Relaxed structures: ZnInPS

In ZnInPS, one Zn atom in 7 was replaced by Ga, Ag or Cd. All runs used one cell of 28 atoms, in which the atoms and the lattice relaxed.

ZnInPS (R3m), relaxed in r2SCAN+D3(BJ)-ATM:
{"group": "R3m", "cell": {"a": 4.017, "c": 19.47}, "sites": [["In", "3a", 0, 0, 0.4978], ["P", "3a", 0, 0, 0.1195], ["S", "3a", 0, 0, 0.628], ["Zn", "3a", 0, 0, 0.9998]]}

Ga substituting for Zn in ZnInPS (R3m), 1 in 7, spin-polarized, relaxed in r2SCAN:
{"group": "R3", "cell": {"a": 10.752, "c": 19.436}, "sites": [["Ga", "3a", 0, 0, 0.9923], ["In", "3a", 0, 0, 0.4983], ["In", "9b", 0.0479, 0.239, 0.1627], ["In", "9b", 0.1412, 0.7145, 0.4988], ["P", "3a", 0, 0, 0.117], ["P", "9b", 0.0468, 0.2363, 0.788], ["P", "9b", 0.1436, 0.7138, 0.1198], ["S", "3a", 0, 0, 0.6288], ["S", "9b", 0.043, 0.236, 0.2941], ["S", "9b", 0.1285, 0.7188, 0.6291], ["Zn", "9b", 0.0431, 0.2325, 0.6677], ["Zn", "9b", 0.1429, 0.7071, 0.9997]]}

Ga substituting for Zn in ZnInPS (R3m), 1 in 7, spin-polarized, relaxed in PBEsol:
{"group": "R3", "cell": {"a": 10.683, "c": 19.366}, "sites": [["Ga", "3a", 0, 0, 0.993], ["In", "3a", 0, 0, 0.4985], ["In", "9b", 0.048, 0.2393, 0.1635], ["In", "9b", 0.1416, 0.7146, 0.4986], ["P", "3a", 0, 0, 0.1179], ["P", "9b", 0.0471, 0.2367, 0.7873], ["P", "9b", 0.1435, 0.7139, 0.1193], ["S", "3a", 0, 0, 0.629], ["S", "9b", 0.0434, 0.2363, 0.2947], ["S", "9b", 0.1302, 0.7183, 0.6292], ["Zn", "9b", 0.0432, 0.2329, 0.667], ["Zn", "9b", 0.1429, 0.7079, 0.9993]]}

Ga substituting for Zn in ZnInPS (R3m), 1 in 7, spin-polarized, relaxed in r2SCAN+D3(BJ)-ATM:
{"group": "R3", "cell": {"a": 10.711, "c": 19.362}, "sites": [["Ga", "3a", 0, 0, 0.9921], ["In", "3a", 0, 0, 0.4984], ["In", "9b", 0.048, 0.239, 0.1628], ["In", "9b", 0.1413, 0.7144, 0.4989], ["P", "3a", 0, 0, 0.1168], ["P", "9b", 0.0468, 0.2363, 0.788], ["P", "9b", 0.1436, 0.7137, 0.1197], ["S", "3a", 0, 0, 0.6289], ["S", "9b", 0.0429, 0.2359, 0.2941], ["S", "9b", 0.1284, 0.7187, 0.6294], ["Zn", "9b", 0.0428, 0.2324, 0.6675], ["Zn", "9b", 0.1427, 0.7072, 0.9995]]}

Ag substituting for Zn in ZnInPS (R3m), 1 in 7, relaxed in r2SCAN:
{"group": "R3", "cell": {"a": 10.647, "c": 19.719}, "sites": [["Ag", "3a", 0, 0, 0.0025], ["In", "3a", 0, 0, 0.501], ["In", "9b", 0.0486, 0.8074, 0.1675], ["In", "9b", 0.1433, 0.4299, 0.4998], ["P", "3a", 0, 0, 0.8786], ["P", "9b", 0.05, 0.8116, 0.5488], ["P", "9b", 0.1436, 0.429, 0.8805], ["S", "3a", 0, 0, 0.3723], ["S", "9b", 0.051, 0.7958, 0.0409], ["S", "9b", 0.1386, 0.428, 0.3711], ["Zn", "9b", 0.0432, 0.8069, 0.668], ["Zn", "9b", 0.1457, 0.4298, 0]]}

Ag substituting for Zn in ZnInPS (R3m), 1 in 7, relaxed in PBEsol:
{"group": "R3", "cell": {"a": 10.568, "c": 19.621}, "sites": [["Ag", "3a", 0, 0, 0.0036], ["In", "3a", 0, 0, 0.5007], ["In", "9b", 0.0487, 0.8076, 0.1671], ["In", "9b", 0.1438, 0.4307, 0.4994], ["P", "3a", 0, 0, 0.8804], ["P", "9b", 0.0502, 0.8116, 0.5491], ["P", "9b", 0.1435, 0.4288, 0.8809], ["S", "3a", 0, 0, 0.3718], ["S", "9b", 0.0505, 0.798, 0.0402], ["S", "9b", 0.139, 0.4281, 0.3706], ["Zn", "9b", 0.0434, 0.8069, 0.6683], ["Zn", "9b", 0.1455, 0.4296, 0.0003]]}

Ag substituting for Zn in ZnInPS (R3m), 1 in 7, relaxed in r2SCAN+D3(BJ)-ATM:
{"group": "R3", "cell": {"a": 10.603, "c": 19.652}, "sites": [["Ag", "3a", 0, 0, 0.003], ["In", "3a", 0, 0, 0.5008], ["In", "9b", 0.0486, 0.8075, 0.1674], ["In", "9b", 0.1434, 0.43, 0.4997], ["P", "3a", 0, 0, 0.879], ["P", "9b", 0.0501, 0.8117, 0.5489], ["P", "9b", 0.1435, 0.4289, 0.8806], ["S", "3a", 0, 0, 0.3721], ["S", "9b", 0.051, 0.7959, 0.0408], ["S", "9b", 0.1386, 0.4281, 0.371], ["Zn", "9b", 0.0432, 0.807, 0.6681], ["Zn", "9b", 0.1455, 0.4298, 0]]}

Cd substituting for Zn in ZnInPS (R3m), 1 in 7, relaxed in r2SCAN:
{"group": "R3", "cell": {"a": 10.72, "c": 19.646}, "sites": [["Cd", "3a", 0, 0, 0.9996], ["In", "3a", 0, 0, 0.4973], ["In", "9b", 0.048, 0.2408, 0.1658], ["In", "9b", 0.1409, 0.7149, 0.4962], ["P", "3a", 0, 0, 0.1275], ["P", "9b", 0.0477, 0.2377, 0.7866], ["P", "9b", 0.1447, 0.7159, 0.1185], ["S", "3a", 0, 0, 0.6275], ["S", "9b", 0.0456, 0.2391, 0.2954], ["S", "9b", 0.1304, 0.7175, 0.6255], ["Zn", "9b", 0.0462, 0.2345, 0.6672], ["Zn", "9b", 0.1431, 0.7108, 0.9994]]}

Cd substituting for Zn in ZnInPS (R3m), 1 in 7, relaxed in PBEsol:
{"group": "R3", "cell": {"a": 10.654, "c": 19.538}, "sites": [["Cd", "3a", 0, 0, 0.9995], ["In", "3a", 0, 0, 0.4976], ["In", "9b", 0.048, 0.2409, 0.1661], ["In", "9b", 0.141, 0.7149, 0.4965], ["P", "3a", 0, 0, 0.1271], ["P", "9b", 0.0477, 0.2377, 0.7862], ["P", "9b", 0.1446, 0.7158, 0.1182], ["S", "3a", 0, 0, 0.6279], ["S", "9b", 0.0456, 0.239, 0.2958], ["S", "9b", 0.1308, 0.7174, 0.626], ["Zn", "9b", 0.0461, 0.2346, 0.6668], ["Zn", "9b", 0.1431, 0.7109, 0.999]]}

Cd substituting for Zn in ZnInPS (R3m), 1 in 7, relaxed in r2SCAN+D3(BJ)-ATM:
{"group": "R3", "cell": {"a": 10.679, "c": 19.573}, "sites": [["Cd", "3a", 0, 0, 0.9995], ["In", "3a", 0, 0, 0.4974], ["In", "9b", 0.048, 0.2409, 0.1659], ["In", "9b", 0.1409, 0.7149, 0.4963], ["P", "3a", 0, 0, 0.1274], ["P", "9b", 0.0477, 0.2377, 0.7865], ["P", "9b", 0.1447, 0.7159, 0.1184], ["S", "3a", 0, 0, 0.6276], ["S", "9b", 0.0455, 0.2391, 0.2955], ["S", "9b", 0.1303, 0.7175, 0.6256], ["Zn", "9b", 0.0461, 0.2345, 0.6671], ["Zn", "9b", 0.1432, 0.7108, 0.9992]]}
